Relaxed structures: SrPd2Si2

Films of SrPd2Si2 with (100) faces were cut to different thicknesses. Each has the bulk's composition, and bare surfaces. The in-plane lattice was held at the bulk's, and all atoms relaxed.

SrPd2Si2 (I4/mmm), relaxed in r2SCAN:
{"group": "I4/mmm", "cell": {"a": 4.308, "c": 9.979}, "sites": [["Pd", "4d", 0, 0.5, 0.25], ["Si", "4e", 0, 0, 0.373], ["Sr", "2a", 0, 0, 0]]}

The (100) surface of SrPd2Si2 (I4/mmm), 4.3 Å film, relaxed in r2SCAN:
10
Lattice="9.979 0 0 0 4.3081 0 0 0 15.1316" pbc="T T F"
Sr 4.99 2.154 6.366
Si 1.196 2.154 6.487
Si 8.783 2.154 6.487
Pd 2.259 0 6.745
Pd 7.72 0 6.745
Pd 2.73 2.154 8.387
Pd 7.249 2.154 8.387
Si 3.793 0 8.644
Si 6.186 0 8.644
Sr 0 0 8.765

The (100) surface of SrPd2Si2 (I4/mmm), 4.3 Å film, relaxed in PBEsol:
10
Lattice="9.9572 0 0 0 4.2606 0 0 0 15.1316" pbc="T T F"
Sr 4.979 2.13 6.391
Si 1.2 2.13 6.483
Si 8.758 2.13 6.483
Pd 2.267 0 6.737
Pd 7.69 0 6.737
Pd 2.711 2.13 8.395
Pd 7.246 2.13 8.395
Si 3.779 0 8.648
Si 6.178 0 8.648
Sr 0 0 8.74

The (100) surface of SrPd2Si2 (I4/mmm), 6.4 Å film, relaxed in r2SCAN:
15
Lattice="9.979 0 0 0 4.3081 0 0 0 17.2632" pbc="T T F"
Sr 4.99 2.154 6.313
Si 1.344 2.154 6.469
Si 8.635 2.154 6.469
Pd 2.369 0 6.732
Pd 7.61 0 6.732
Sr 0 0 8.632
Si 3.807 0 8.632
Si 6.172 0 8.632
Pd 2.582 2.154 8.632
Pd 7.397 2.154 8.632
Pd 2.369 0 10.531
Pd 7.61 0 10.531
Si 1.344 2.154 10.794
Si 8.635 2.154 10.794
Sr 4.99 2.154 10.95

The (100) surface of SrPd2Si2 (I4/mmm), 6.4 Å film, relaxed in PBEsol:
15
Lattice="9.9572 0 0 0 4.2606 0 0 0 17.2632" pbc="T T F"
Sr 4.979 2.13 6.353
Si 1.325 2.13 6.484
Si 8.632 2.13 6.484
Pd 2.362 0 6.739
Pd 7.596 0 6.739
Sr 0 0 8.632
Si 3.795 0 8.632
Si 6.162 0 8.632
Pd 2.57 2.13 8.632
Pd 7.387 2.13 8.632
Pd 2.362 0 10.524
Pd 7.596 0 10.524
Si 1.325 2.13 10.779
Si 8.632 2.13 10.779
Sr 4.979 2.13 10.91

The (100) surface of SrPd2Si2 (I4/mmm), 8.5 Å film, relaxed in r2SCAN:
20
Lattice="9.979 0 0 0 4.3081 0 0 0 19.3948" pbc="T T F"
Si 1.311 2.154 6.427
Sr 4.99 2.154 6.359
Si 8.668 2.154 6.427
Pd 2.358 0 6.724
Pd 7.621 0 6.724
Sr 0 0 8.577
Si 3.774 0 8.647
Si 6.205 0 8.647
Pd 2.539 2.154 8.63
Pd 7.44 2.154 8.63
Si 1.215 2.154 10.748
Si 8.764 2.154 10.748
Pd 2.45 0 10.765
Pd 7.529 0 10.765
Sr 4.99 2.154 10.818
Pd 2.631 2.154 12.671
Pd 7.348 2.154 12.671
Sr 0 0 13.036
Si 3.679 0 12.968
Si 6.3 0 12.968

The (100) surface of SrPd2Si2 (I4/mmm), 8.5 Å film, relaxed in PBEsol:
20
Lattice="9.9572 0 0 0 4.2606 0 0 0 19.3948" pbc="T T F"
Sr 4.979 2.13 6.406
Si 1.306 2.13 6.46
Si 8.652 2.13 6.46
Pd 2.361 0 6.745
Pd 7.597 0 6.745
Sr 0 0 8.58
Pd 2.531 2.13 8.644
Pd 7.427 2.13 8.644
Si 3.767 0 8.664
Si 6.191 0 8.664
Si 1.212 2.13 10.731
Si 8.745 2.13 10.731
Pd 2.448 0 10.751
Pd 7.509 0 10.751
Sr 4.979 2.13 10.815
Pd 2.618 2.13 12.65
Pd 7.339 2.13 12.65
Si 3.673 0 12.935
Si 6.284 0 12.935
Sr 0 0 12.989

The (100) surface of SrPd2Si2 (I4/mmm), 10.7 Å film, relaxed in r2SCAN:
25
Lattice="9.979 0 0 0 4.3081 0 0 0 21.5264" pbc="T T F"
Sr 4.99 2.154 6.342
Si 1.302 2.154 6.433
Si 8.677 2.154 6.433
Pd 2.362 0 6.708
Pd 7.617 0 6.708
Sr 0 0 8.597
Si 3.774 0 8.63
Si 6.205 0 8.63
Pd 2.519 2.154 8.622
Pd 7.46 2.154 8.622
Pd 2.494 0 10.763
Pd 7.485 0 10.763
Si 1.286 2.154 10.763
Sr 4.99 2.154 10.763
Si 8.693 2.154 10.763
Sr 0 0 12.929
Si 3.774 0 12.896
Si 6.205 0 12.896
Pd 2.519 2.154 12.905
Pd 7.46 2.154 12.905
Pd 2.362 0 14.818
Pd 7.617 0 14.818
Si 1.302 2.154 15.093
Si 8.677 2.154 15.093
Sr 4.99 2.154 15.184

The (100) surface of SrPd2Si2 (I4/mmm), 10.7 Å film, relaxed in PBEsol:
25
Lattice="9.9572 0 0 0 4.2606 0 0 0 21.5264" pbc="T T F"
Sr 4.979 2.13 6.406
Si 1.295 2.13 6.472
Si 8.662 2.13 6.472
Pd 2.361 0 6.746
Pd 7.597 0 6.746
Sr 0 0 8.613
Si 3.768 0 8.661
Si 6.189 0 8.661
Pd 2.511 2.13 8.651
Pd 7.446 2.13 8.651
Pd 2.485 0 10.763
Pd 7.472 0 10.763
Si 1.267 2.13 10.763
Sr 4.979 2.13 10.763
Si 8.69 2.13 10.763
Sr 0 0 12.914
Si 3.768 0 12.865
Si 6.189 0 12.865
Pd 2.511 2.13 12.876
Pd 7.446 2.13 12.876
Pd 2.361 0 14.781
Pd 7.597 0 14.781
Si 1.295 2.13 15.054
Sr 4.979 2.13 15.12
Si 8.662 2.13 15.054
